NaAg2BiCl6 (R3)

NaAg2BiCl6 was built from NaAg2BiBr6 (R3) by replacing Br by Cl.

The geometry is from r2SCAN (our DFT code, 500 eV cutoff) under symmetry constraints. Single-point runs followed with G0W0@r2SCAN (VASP). Values from PBEsol (our DFT code) follow a separate relaxation.

Computing times, on virtual CPUs of a shared AMD EPYC server
Method | k-points | One run
r2SCAN (our DFT code) | 5×5×5 | 81 s on 1 CPU
PBEsol (our DFT code) | 5×5×5 | 41 s on 1 CPU
r2SCAN+rVV10 (VASP) | 5×5×5 | not given
TM (VASP) | 5×5×5 | not given
HSE06 (our DFT code) | 3×3×3 | 68 s on 1 CPU
DD-r2SCANH (our DFT code) | 3×3×3 | 64 s on 2 CPUs
G0W0@r2SCAN (VASP) | 2×2×2 | not given
evGW@r2SCAN (VASP) | 2×2×2 | not given
One run is the wall time to compute the 10-atom cell from scratch, at fixed geometry with those k-points, plus any analysis of its bands, orbitals and charges, which differs between methods. One run of DD-r2SCANH (our DFT code) leaves out the run for its permittivity.

The G0W0@r2SCAN gap is rough, as its basis and k-mesh aren't fully converged. Spin-orbit coupling is left out of the properties listed below, though the crystal holds Bi.

The crystal is trigonal (R3). Its primitive cell in POSCAR format:
NaAg2BiCl6
1.0
3.484 2.0115 6.2045
-3.484 2.0115 6.2045
0 -4.023 6.2045
Na Cl Ag Bi
1 6 2 1
Direct
0.9996 0.9996 0.9996
0.2146 0.5918 0.8948
0.5918 0.8948 0.2146
0.8948 0.2146 0.5918
0.4087 0.0947 0.6996
0.0947 0.6996 0.4087
0.6996 0.4087 0.0947
0.7995 0.7995 0.7995
0.2906 0.2906 0.2906
0.4928 0.4928 0.4928

Property | r2SCAN | G0W0@r2SCAN | PBEsol
Band gap (eV) | 3.28 | 4.81 | 2.59
Formation energy (eV/atom) | −1.142 | n/a | −0.962
Volume per atom (Å³) | 26.09 | n/a | 25.30
Mean static permittivity | 10.6 | n/a | 11.3
Bulk modulus (GPa) | n/a | n/a | 31
Harmonic-mean electron mass (m_e) | 1.037 | n/a | 0.984

In r2SCAN the gap is nearly direct; the valence edge is mainly Ag d and Cl p. evGW@r2SCAN tends to overestimate gaps. The self-consistent evGW@r2SCAN in the program VASP gives a band gap of 5.50 eV.

At 0 K, r2SCAN finds no imaginary vibration at the zone centre.